Relaxed structures: LaErPAs

A uniaxial stress strained LaErPAs along [0001]. Positive strain is tensile. The atoms and the rest of the lattice relaxed, so that the only stress is the imposed one.

LaErPAs (R3m), +0.5% uniaxial strain along [0001], spin-polarized, relaxed in PBE:
{"group": "R3m", "cell": {"a": 4.193, "c": 20.614}, "sites": [["As", "3a", 0, 0, 0.245], ["Er", "3a", 0, 0, 0.4978], ["La", "3a", 0, 0, 0.0028], ["P", "3a", 0, 0, 0.7545]]}

LaErPAs (R3m), +1% uniaxial strain along [0001], spin-polarized, relaxed in PBE:
{"group": "R3m", "cell": {"a": 4.187, "c": 20.717}, "sites": [["As", "3a", 0, 0, 0.755], ["Er", "3a", 0, 0, 0.5022], ["La", "3a", 0, 0, 0.9972], ["P", "3a", 0, 0, 0.2456]]}

LaErPAs (R3m), +1.5% uniaxial strain along [0001], spin-polarized, relaxed in PBE:
{"group": "R3m", "cell": {"a": 4.181, "c": 20.819}, "sites": [["As", "3a", 0, 0, 0.755], ["Er", "3a", 0, 0, 0.5022], ["La", "3a", 0, 0, 0.9972], ["P", "3a", 0, 0, 0.2456]]}

LaErPAs (R3m), +1.5% uniaxial strain along [0001], other dimensions held, spin-polarized, relaxed in PBE:
{"group": "R3m", "cell": {"a": 4.2, "c": 20.819}, "sites": [["As", "3a", 0, 0, 0.7549], ["Er", "3a", 0, 0, 0.5022], ["La", "3a", 0, 0, 0.9972], ["P", "3a", 0, 0, 0.2457]]}
